Ru2TaNbN4 (P3m1)

This crystal was modelled from Ti2TaNbN4 (P3m1; itself made from NbN by substitution) by replacing Ti by Ru.

Structure relaxed by r2SCAN in our DFT code. Also run on that structure: the hybrid HSE06 (our DFT code) and RPA@r2SCAN (VASP). Relaxed separately: PBEsol (our DFT code).

Computing times, on virtual CPUs of a shared AMD EPYC server
Method | k-points | One run
r2SCAN (our DFT code) | 13×13×3 | 52 s on 1 CPU
r2SCAN (GPAW) | 13×13×3 | not given
PBEsol (our DFT code) | 13×13×3 | 32 s on 1 CPU
v2-sregTM (VASP) | 13×13×3 | not given
rSCAN (VASP) | 13×13×3 | not given
HSE06 (our DFT code) | 11×11×3 | 62 s on 4 CPUs
RPA@r2SCAN (VASP) | n/a | not given
One run is the wall time to compute the 8-atom cell from scratch, at fixed geometry with those k-points, plus any analysis of its bands, orbitals and charges, which differs between methods. The RPA's time for a cell covers about twenty starts of its program, on the primitive cell and several k-meshes, which count as one run.

A machine-learned potential finds that this structure, once disturbed, distorts and gains at least 27 meV per atom. The RPA's numerical error is about 5 meV per atom in a crystal with a clear gap and 15 in one without, or at times three times that, so it doesn't resolve smaller differences. HSE06 tends to make a metal's bands too wide and its moments too large, so a GGA is often nearer to measurement. The density of states is a broadened average over interpolated bands, and can be 20% or more from the value at the Fermi level itself.

The crystal is trigonal, P3m1 (No. 156), with a = 3.222 Å, c = 11.140 Å. Its sites are N 1b (1/3, 2/3, 0.1748), 1c (2/3, 1/3, 0.4559), 1b (1/3, 2/3, 0.6901), 1c (2/3, 1/3, 0.9292); Ru 1b (1/3, 2/3, 0.4977), 1c (2/3, 1/3, 0.7425); Nb 1c (2/3, 1/3, 0.2782); Ta 1b (1/3, 2/3, 0.0016).

Property | Method and value
Formation energy (eV/atom) | r2SCAN gives −0.286, PBEsol gives −0.277, RPA@r2SCAN gives −0.071
Volume per atom (Å³) | r2SCAN gives 12.52, PBEsol gives 12.24
Density of states at E_F (states/eV per atom) | r2SCAN gives 0.44, HSE06 gives 0.33, PBEsol gives 0.53
Highest phonon at Γ (cm⁻¹) | PBEsol gives 717

It has no band gap in r2SCAN. It has none in HSE06 either.

At 0 K, PBEsol finds it unstable, with imaginary vibration at the zone centre (down to 45i cm⁻¹).